Relaxed structures: InAlNSb

Biaxial strain was applied to InAlNSb in the (001) plane. Positive strain is tensile. Indices refer to the conventional cell of the ordered crystal (Pm). The atoms and the rest of the lattice relaxed, so that the only stress is the imposed one.

InAlNSb (Pm), -0.8% biaxial strain in the (001) plane, relaxed in PBE+D3(BJ) (VASP):
{"group": "Pm", "cell": {"a": 5.649, "b": 3.182, "c": 8.886, "beta": 91.46}, "sites": [["Al", "1a", 0.5657, 0, 0.5294], ["Al", "1b", 0.4704, 0.5, 0.2171], ["In", "1a", 0.9785, 0, 0.2984], ["In", "1b", 0.0801, 0.5, 0.9363], ["N", "1a", 0.5835, 0, 0.3133], ["N", "1b", 0.1428, 0.5, 0.1838], ["Sb", "1a", 0.0766, 0, 0.6122], ["Sb", "1b", 0.5824, 0.5, 0.9096]]}

InAlNSb (Pm), +0.8% biaxial strain in the (001) plane, relaxed in PBE+D3(BJ) (VASP):
{"group": "Pm", "cell": {"a": 5.741, "b": 3.233, "c": 8.612, "beta": 92.03}, "sites": [["Al", "1a", 0.5745, 0, 0.5473], ["Al", "1b", 0.4607, 0.5, 0.2268], ["In", "1a", 0.9614, 0, 0.2837], ["In", "1b", 0.0906, 0.5, 0.92], ["N", "1a", 0.5761, 0, 0.3224], ["N", "1b", 0.1392, 0.5, 0.179], ["Sb", "1a", 0.0844, 0, 0.6054], ["Sb", "1b", 0.5931, 0.5, 0.9154]]}

InAlNSb (Pm), +1.6% biaxial strain in the (001) plane, relaxed in PBE+D3(BJ) (VASP):
{"group": "Pm", "cell": {"a": 5.786, "b": 3.259, "c": 8.543, "beta": 92.13}, "sites": [["Al", "1a", 0.5758, 0, 0.5502], ["Al", "1b", 0.4588, 0.5, 0.2286], ["In", "1a", 0.958, 0, 0.2806], ["In", "1b", 0.0923, 0.5, 0.9182], ["N", "1a", 0.575, 0, 0.3232], ["N", "1b", 0.139, 0.5, 0.1797], ["Sb", "1a", 0.0861, 0, 0.6043], ["Sb", "1b", 0.595, 0.5, 0.9153]]}

InAlNSb (Pm), +1.6% biaxial strain in the (001) plane, other dimensions held, relaxed in PBE+D3(BJ) (VASP):
{"group": "Pm", "cell": {"a": 5.786, "b": 3.259, "c": 8.679, "beta": 91.94}, "sites": [["Al", "1a", 0.5727, 0, 0.5428], ["Al", "1b", 0.4614, 0.5, 0.2258], ["In", "1a", 0.964, 0, 0.2852], ["In", "1b", 0.0896, 0.5, 0.9227], ["N", "1a", 0.5772, 0, 0.3199], ["N", "1b", 0.1401, 0.5, 0.1811], ["Sb", "1a", 0.083, 0, 0.606], ["Sb", "1b", 0.592, 0.5, 0.9164]]}
